Computed properties of Cu2ZnGeSe3Te (Amm2)

Cu2ZnGeSe3Te was derived from Cu2HgGeSe3Te (Cm) by rearranging the Se and Te atoms into a pattern of space group Amm2, then replacing Hg by Zn.

How was it computed?
We optimised the atoms and lattice with plane-wave r2SCAN in VASP, keeping the symmetry. We then ran the hybrid HSE06 (VASP) on the result. For comparison we relaxed it with PBEsol (GPAW) and the machine-learned potential PET-OMat-S.

Computing times, on virtual CPUs of a shared Intel Xeon server
Method | k-points | One run
r2SCAN (VASP) | 4×4×3 | not given
r2SCAN (GPAW) | 4×4×3 | 51 min on 8 CPUs
PBEsol (GPAW) | 4×4×3 | 7.5 min on 8 CPUs
mBJ (VASP) | 4×4×3 | not given
MN15 (VASP) | 2×2×2 | not given
HSE06 (VASP) | 2×2×2 | not given
PET-OMat-S | n/a | under 1 s on 1 CPU
One run is the wall time to compute the 16-atom cell from scratch, at fixed geometry with those k-points, plus any analysis of its bands, orbitals and charges, which differs between methods.

Spin-orbit coupling is left out of the properties listed below, though the crystal holds Te.

Where are the atoms?
{"space_group": "Amm2 (No. 38)", "abc_angstrom": [8.105, 8.021, 11.386], "angles": [90, 90, 90], "sites": [["Cu", "8f", 0.25, 0.2355, 0.4925], ["Ge", "2a", 0, 0, 0.2361], ["Ge", "2b", 0.5, 0, 0.7314], ["Se", "4c", 0.2453, 0, 0.3623], ["Te", "4c", 0.2498, 0, 0.8702], ["Se", "4e", 0.5, 0.257, 0.106], ["Se", "4d", 0, 0.2447, 0.1061], ["Zn", "2b", 0.5, 0, 0.2343], ["Zn", "2a", 0, 0, 0.7271]]}

Cu has 3 Se at 2.40 to 2.41 and 1 Te at 2.54 Å.

What does the calculation predict?
Band gap (eV): r2SCAN gives 0.00, HSE06 gives 0.30, PBEsol gives 0.00
Formation energy (eV/atom): r2SCAN gives −0.365, PBEsol gives −0.272, PET-OMat-S gives −0.303
Volume per atom (Å³): r2SCAN gives 23.13, PBEsol gives 22.76, PET-OMat-S gives 23.90
Bulk modulus (GPa): PET-OMat-S gives 56

It has no band gap in r2SCAN.

What is known of its stability?
At 0 K, PET-OMat-S finds no imaginary vibration at the zone centre.